Relaxed structures: BaSr

In BaSr, every Sr atom was replaced by Mg or Ca. Each began in the structure of BaSr, and the atoms and the lattice relaxed within its symmetry.

BaSr (Fd-3m), relaxed in LDA (Quantum ESPRESSO):
{"group": "Fd-3m", "origin": 2, "cell": {"a": 9.321}, "sites": [["Ba", "8a", 0.125, 0.125, 0.125], ["Sr", "8b", 0.125, 0.125, 0.625]]}

BaSr (Fd-3m), relaxed in r2SCAN-L (VASP):
{"group": "Fd-3m", "origin": 2, "cell": {"a": 9.787}, "sites": [["Ba", "8a", 0.125, 0.125, 0.125], ["Sr", "8b", 0.125, 0.125, 0.625]]}

BaSr (Fd-3m), relaxed in HSE06 (our DFT code):
{"group": "Fd-3m", "origin": 2, "cell": {"a": 9.959}, "sites": [["Ba", "8a", 0.125, 0.125, 0.125], ["Sr", "8b", 0.125, 0.125, 0.625]]}

BaSr (Fd-3m), relaxed in HISS+SOC (our DFT code):
{"group": "Fd-3m", "origin": 2, "cell": {"a": 10.007}, "sites": [["Ba", "8a", 0.125, 0.125, 0.125], ["Sr", "8b", 0.125, 0.125, 0.625]]}

BaMg (Fd-3m), unstable to distortion according to a learned potential, relaxed in r2SCAN (our DFT code):
{"group": "Fd-3m", "origin": 2, "cell": {"a": 8.36}, "sites": [["Ba", "8a", 0.125, 0.125, 0.125], ["Mg", "8b", 0.125, 0.125, 0.625]]}

BaMg (Fd-3m), unstable to distortion according to a learned potential, relaxed in PBEsol (our DFT code):
{"group": "Fd-3m", "origin": 2, "cell": {"a": 8.193}, "sites": [["Ba", "8a", 0.125, 0.125, 0.125], ["Mg", "8b", 0.125, 0.125, 0.625]]}

BaMg (Fd-3m), unstable to distortion according to a learned potential, relaxed in LDA (Quantum ESPRESSO):
{"group": "Fd-3m", "origin": 2, "cell": {"a": 8.062}, "sites": [["Ba", "8a", 0.125, 0.125, 0.125], ["Mg", "8b", 0.125, 0.125, 0.625]]}

BaMg (Fd-3m), unstable to distortion according to a learned potential, relaxed in r2SCAN+SOC (VASP):
{"group": "Fd-3m", "origin": 2, "cell": {"a": 8.345}, "sites": [["Ba", "8a", 0.125, 0.125, 0.125], ["Mg", "8b", 0.125, 0.125, 0.625]]}

BaMg (Fd-3m), unstable to distortion according to a learned potential, relaxed in r2SCAN-L (VASP):
{"group": "Fd-3m", "origin": 2, "cell": {"a": 8.297}, "sites": [["Ba", "8a", 0.125, 0.125, 0.125], ["Mg", "8b", 0.125, 0.125, 0.625]]}

BaMg (Fd-3m), unstable to distortion according to a learned potential, relaxed in HSE06 (our DFT code):
{"group": "Fd-3m", "origin": 2, "cell": {"a": 8.378}, "sites": [["Ba", "8a", 0.125, 0.125, 0.125], ["Mg", "8b", 0.125, 0.125, 0.625]]}

BaMg (Fd-3m), unstable to distortion according to a learned potential, relaxed in HISS+SOC (our DFT code):
{"group": "Fd-3m", "origin": 2, "cell": {"a": 8.388}, "sites": [["Ba", "8a", 0.125, 0.125, 0.125], ["Mg", "8b", 0.125, 0.125, 0.625]]}

BaCa (Fd-3m), relaxed in r2SCAN (our DFT code):
{"group": "Fd-3m", "origin": 2, "cell": {"a": 9.403}, "sites": [["Ba", "8a", 0.125, 0.125, 0.125], ["Ca", "8b", 0.125, 0.125, 0.625]]}

BaCa (Fd-3m), relaxed in PBEsol (our DFT code):
{"group": "Fd-3m", "origin": 2, "cell": {"a": 9.146}, "sites": [["Ba", "8a", 0.125, 0.125, 0.125], ["Ca", "8b", 0.125, 0.125, 0.625]]}

BaCa (Fd-3m), relaxed in LDA (Quantum ESPRESSO):
{"group": "Fd-3m", "origin": 2, "cell": {"a": 8.924}, "sites": [["Ba", "8a", 0.125, 0.125, 0.125], ["Ca", "8b", 0.125, 0.125, 0.625]]}

BaCa (Fd-3m), relaxed in r2SCAN+SOC (VASP):
{"group": "Fd-3m", "origin": 2, "cell": {"a": 9.396}, "sites": [["Ba", "8a", 0.125, 0.125, 0.125], ["Ca", "8b", 0.125, 0.125, 0.625]]}

BaCa (Fd-3m), relaxed in r2SCAN-L (VASP):
{"group": "Fd-3m", "origin": 2, "cell": {"a": 9.323}, "sites": [["Ba", "8a", 0.125, 0.125, 0.125], ["Ca", "8b", 0.125, 0.125, 0.625]]}

BaCa (Fd-3m), relaxed in HSE06 (our DFT code):
{"group": "Fd-3m", "origin": 2, "cell": {"a": 9.466}, "sites": [["Ba", "8a", 0.125, 0.125, 0.125], ["Ca", "8b", 0.125, 0.125, 0.625]]}

BaCa (Fd-3m), relaxed in HISS+SOC (our DFT code):
{"group": "Fd-3m", "origin": 2, "cell": {"a": 9.524}, "sites": [["Ba", "8a", 0.125, 0.125, 0.125], ["Ca", "8b", 0.125, 0.125, 0.625]]}

BaCa (Fd-3m), held on the lattice of BaSr, relaxed in r2SCAN (our DFT code):
{"group": "Fd-3m", "origin": 2, "cell": {"a": 9.871}, "sites": [["Ba", "8a", 0.125, 0.125, 0.125], ["Ca", "8b", 0.125, 0.125, 0.625]]}

BaCa (Fd-3m), held on the lattice of BaSr, relaxed in PBEsol (our DFT code):
{"group": "Fd-3m", "origin": 2, "cell": {"a": 9.557}, "sites": [["Ba", "8a", 0.125, 0.125, 0.125], ["Ca", "8b", 0.125, 0.125, 0.625]]}

BaCa (Fd-3m), held on the lattice of BaSr, relaxed in LDA (Quantum ESPRESSO):
{"group": "Fd-3m", "origin": 2, "cell": {"a": 9.321}, "sites": [["Ba", "8a", 0.125, 0.125, 0.125], ["Ca", "8b", 0.125, 0.125, 0.625]]}

BaCa (Fd-3m), held on the lattice of BaSr, relaxed in r2SCAN+SOC (VASP):
{"group": "Fd-3m", "origin": 2, "cell": {"a": 9.867}, "sites": [["Ba", "8a", 0.125, 0.125, 0.125], ["Ca", "8b", 0.125, 0.125, 0.625]]}

BaCa (Fd-3m), held on the lattice of BaSr, relaxed in r2SCAN-L (VASP):
{"group": "Fd-3m", "origin": 2, "cell": {"a": 9.788}, "sites": [["Ba", "8a", 0.125, 0.125, 0.125], ["Ca", "8b", 0.125, 0.125, 0.625]]}

BaCa (Fd-3m), held on the lattice of BaSr, relaxed in HSE06 (our DFT code):
{"group": "Fd-3m", "origin": 2, "cell": {"a": 9.959}, "sites": [["Ba", "8a", 0.125, 0.125, 0.125], ["Ca", "8b", 0.125, 0.125, 0.625]]}

BaCa (Fd-3m), held on the lattice of BaSr, relaxed in HISS+SOC (our DFT code):
{"group": "Fd-3m", "origin": 2, "cell": {"a": 10.008}, "sites": [["Ba", "8a", 0.125, 0.125, 0.125], ["Ca", "8b", 0.125, 0.125, 0.625]]}
